Relaxed structures: Hf4N

In Hf4N, every N atom was replaced by C, O or P. Each began in the structure of Hf4N, and the atoms and the lattice relaxed within its symmetry.

Hf4N (Pm-3m), relaxed in LDA (VASP):
{"group": "Pm-3m", "cell": {"a": 4.41}, "sites": [["Hf", "1a", 0, 0, 0], ["Hf", "3c", 0, 0.5, 0.5], ["N", "1b", 0.5, 0.5, 0.5]]}

Hf4N (Pm-3m), relaxed in MS-PBEl (VASP):
{"group": "Pm-3m", "cell": {"a": 4.475}, "sites": [["Hf", "1a", 0, 0, 0], ["Hf", "3c", 0, 0.5, 0.5], ["N", "1b", 0.5, 0.5, 0.5]]}

Hf4N (Pm-3m), relaxed in M06-SX (VASP):
{"group": "Pm-3m", "cell": {"a": 4.5}, "sites": [["Hf", "1a", 0, 0, 0], ["Hf", "3c", 0, 0.5, 0.5], ["N", "1b", 0.5, 0.5, 0.5]]}

Hf4C (Pm-3m), relaxed in r2SCAN (our DFT code):
{"group": "Pm-3m", "cell": {"a": 4.554}, "sites": [["C", "1b", 0.5, 0.5, 0.5], ["Hf", "1a", 0, 0, 0], ["Hf", "3c", 0, 0.5, 0.5]]}

Hf4C (Pm-3m), relaxed in MS-PBEl (VASP):
{"group": "Pm-3m", "cell": {"a": 4.535}, "sites": [["C", "1b", 0.5, 0.5, 0.5], ["Hf", "1a", 0, 0, 0], ["Hf", "3c", 0, 0.5, 0.5]]}

Hf4C (Pm-3m), relaxed in HSE06 (our DFT code):
{"group": "Pm-3m", "cell": {"a": 4.572}, "sites": [["C", "1b", 0.5, 0.5, 0.5], ["Hf", "1a", 0, 0, 0], ["Hf", "3c", 0, 0.5, 0.5]]}

Hf4O (Pm-3m), relaxed in MS-PBEl (VASP):
{"group": "Pm-3m", "cell": {"a": 4.47}, "sites": [["Hf", "1a", 0, 0, 0], ["Hf", "3c", 0, 0.5, 0.5], ["O", "1b", 0.5, 0.5, 0.5]]}

Hf4P (Pm-3m), unstable to distortion according to a learned potential, relaxed in PBEsol (our DFT code):
{"group": "Pm-3m", "cell": {"a": 4.792}, "sites": [["Hf", "1a", 0, 0, 0], ["Hf", "3c", 0, 0.5, 0.5], ["P", "1b", 0.5, 0.5, 0.5]]}

Hf4P (Pm-3m), unstable to distortion according to a learned potential, relaxed in LDA (VASP):
{"group": "Pm-3m", "cell": {"a": 4.755}, "sites": [["Hf", "1a", 0, 0, 0], ["Hf", "3c", 0, 0.5, 0.5], ["P", "1b", 0.5, 0.5, 0.5]]}

Hf4P (Pm-3m), unstable to distortion according to a learned potential, relaxed in MS-PBEl (VASP):
{"group": "Pm-3m", "cell": {"a": 4.817}, "sites": [["Hf", "1a", 0, 0, 0], ["Hf", "3c", 0, 0.5, 0.5], ["P", "1b", 0.5, 0.5, 0.5]]}

Hf4P (Pm-3m), unstable to distortion according to a learned potential, relaxed in M06-SX (VASP):
{"group": "Pm-3m", "cell": {"a": 4.813}, "sites": [["Hf", "1a", 0, 0, 0], ["Hf", "3c", 0, 0.5, 0.5], ["P", "1b", 0.5, 0.5, 0.5]]}

Hf4P (Pm-3m), unstable to distortion according to a learned potential, relaxed in HSE06 (our DFT code):
{"group": "Pm-3m", "cell": {"a": 4.834}, "sites": [["Hf", "1a", 0, 0, 0], ["Hf", "3c", 0, 0.5, 0.5], ["P", "1b", 0.5, 0.5, 0.5]]}
